Relaxed structures: TiTaPt2Al4

One point defect at a time was put into TiTaPt2Al4: Ta-on-Al antisite (site 2 of 4); Ti vacancy; Pt vacancy (next to 6 Al, 2 Pt, 2 Ta and 2 Ti). The perfect cell has 32 atoms. Its lattice was held, and the atoms relaxed.

A neutral Ta-on-Al antisite (site 2 of 4) in TiTaPt2Al4 (Pmm2), 32-atom cell, relaxed in r2SCAN:
{"group": "Fmm2", "cell": {"a": 7.887, "b": 14.799, "c": 16.915}, "sites": [["Al", "4a", 0, 0, 0.2481], ["Al", "4a", 0, 0, 0.4989], ["Al", "4a", 0, 0, 0.9966], ["Al", "8b", 0.25, 0.25, 0.1183], ["Al", "8c", 0, 0.2457, 0.4986], ["Al", "8c", 0, 0.2468, 0.7545], ["Al", "8d", 0.2483, 0, 0.1202], ["Al", "16e", 0.2415, 0.1269, 0.2519], ["Pt", "8c", 0, 0.1247, 0.8796], ["Pt", "8c", 0, 0.1248, 0.374], ["Pt", "16e", 0.2495, 0.1231, 0.4989], ["Ta", "4a", 0, 0, 0.7502], ["Ta", "8c", 0, 0.1255, 0.6269], ["Ta", "8c", 0, 0.1272, 0.1226], ["Ti", "8b", 0.25, 0.25, 0.3799], ["Ti", "8d", 0.2457, 0, 0.3768]]}

A neutral Ta-on-Al antisite (site 2 of 4) in TiTaPt2Al4 (Pmm2), 32-atom cell, relaxed in PBEsol:
{"group": "Fmm2", "cell": {"a": 7.866, "b": 14.804, "c": 16.81}, "sites": [["Al", "4a", 0, 0, 0.0031], ["Al", "4a", 0, 0, 0.5021], ["Al", "4a", 0, 0, 0.7506], ["Al", "8b", 0.25, 0.25, 0.3821], ["Al", "8c", 0, 0.2462, 0.5021], ["Al", "8c", 0, 0.2479, 0.2449], ["Al", "8d", 0.2487, 0, 0.88], ["Al", "16e", 0.2433, 0.1266, 0.7473], ["Pt", "8c", 0, 0.1239, 0.6257], ["Pt", "8c", 0, 0.1249, 0.121], ["Pt", "16e", 0.2494, 0.1231, 0.5016], ["Ta", "4a", 0, 0, 0.2501], ["Ta", "8c", 0, 0.1259, 0.3735], ["Ta", "8c", 0, 0.1271, 0.8774], ["Ti", "8b", 0.25, 0.25, 0.1197], ["Ti", "8d", 0.2481, 0, 0.6229]]}

A neutral Ti vacancy in TiTaPt2Al4 (Pmm2), 32-atom cell, relaxed in r2SCAN:
{"group": "Fmm2", "cell": {"a": 7.887, "b": 14.799, "c": 16.915}, "sites": [["Al", "4a", 0, 0, 0.3663], ["Al", "4a", 0, 0, 0.8747], ["Al", "8b", 0.25, 0.25, 0.0043], ["Al", "8b", 0.25, 0.25, 0.2484], ["Al", "8c", 0, 0.1239, 0.4999], ["Al", "8c", 0, 0.128, 0.0105], ["Al", "8c", 0, 0.2483, 0.3702], ["Al", "8d", 0.2222, 0, 0.2391], ["Al", "8d", 0.2452, 0, 0.5039], ["Pt", "8c", 0, 0.1181, 0.7493], ["Pt", "8c", 0, 0.1339, 0.2474], ["Pt", "16e", 0.2434, 0.1205, 0.1235], ["Ta", "16e", 0.2467, 0.1241, 0.8748], ["Ti", "4a", 0, 0, 0.6293], ["Ti", "8c", 0, 0.2374, 0.6304]]}

A neutral Ti vacancy in TiTaPt2Al4 (Pmm2), 32-atom cell, relaxed in PBEsol:
{"group": "Fmm2", "cell": {"a": 7.866, "b": 14.804, "c": 16.81}, "sites": [["Al", "4a", 0, 0, 0.1337], ["Al", "4a", 0, 0, 0.6271], ["Al", "8b", 0.25, 0.25, 0.2521], ["Al", "8b", 0.25, 0.25, 0.4952], ["Al", "8c", 0, 0.1239, 0.9992], ["Al", "8c", 0, 0.1274, 0.4889], ["Al", "8c", 0, 0.2484, 0.1302], ["Al", "8d", 0.2227, 0, 0.2612], ["Al", "8d", 0.2458, 0, 0.9954], ["Pt", "8c", 0, 0.1183, 0.7513], ["Pt", "8c", 0, 0.1335, 0.253], ["Pt", "16e", 0.2442, 0.1213, 0.3763], ["Ta", "16e", 0.2466, 0.124, 0.6254], ["Ti", "4a", 0, 0, 0.8702], ["Ti", "8c", 0, 0.2381, 0.8693]]}

A neutral Pt vacancy (next to 6 Al, 2 Pt, 2 Ta and 2 Ti) in TiTaPt2Al4 (Pmm2), 32-atom cell, relaxed in r2SCAN:
{"group": "Fmm2", "cell": {"a": 7.887, "b": 14.799, "c": 16.915}, "sites": [["Al", "4a", 0, 0, 0.3766], ["Al", "4a", 0, 0, 0.875], ["Al", "8c", 0, 0.1241, 0.2405], ["Al", "8c", 0, 0.1263, 0.7435], ["Al", "8c", 0, 0.2492, 0.8788], ["Al", "16e", 0.2421, 0.1285, 0.623], ["Al", "16e", 0.2493, 0.124, 0.3785], ["Pt", "4a", 0, 0, 0.6253], ["Pt", "8b", 0.25, 0.25, 0.4983], ["Pt", "8c", 0, 0.2437, 0.1203], ["Pt", "8d", 0.244, 0, 0.0062], ["Ta", "8b", 0.25, 0.25, 0.2509], ["Ta", "8d", 0.2497, 0, 0.7503], ["Ti", "8c", 0, 0.1192, 0.0051], ["Ti", "8c", 0, 0.1244, 0.5037]]}

A neutral Pt vacancy (next to 6 Al, 2 Pt, 2 Ta and 2 Ti) in TiTaPt2Al4 (Pmm2), 32-atom cell, relaxed in PBEsol:
{"group": "Fmm2", "cell": {"a": 7.866, "b": 14.804, "c": 16.81}, "sites": [["Al", "4a", 0, 0, 0.1228], ["Al", "4a", 0, 0, 0.6245], ["Al", "8c", 0, 0.1238, 0.2604], ["Al", "8c", 0, 0.1264, 0.7571], ["Al", "8c", 0, 0.249, 0.6205], ["Al", "16e", 0.2436, 0.1278, 0.8774], ["Al", "16e", 0.2491, 0.124, 0.1208], ["Pt", "4a", 0, 0, 0.8753], ["Pt", "8b", 0.25, 0.25, 0.0017], ["Pt", "8c", 0, 0.2447, 0.3803], ["Pt", "8d", 0.2445, 0, 0.494], ["Ta", "8b", 0.25, 0.25, 0.2494], ["Ta", "8d", 0.2491, 0, 0.7497], ["Ti", "8c", 0, 0.1189, 0.4944], ["Ti", "8c", 0, 0.1243, 0.9957]]}
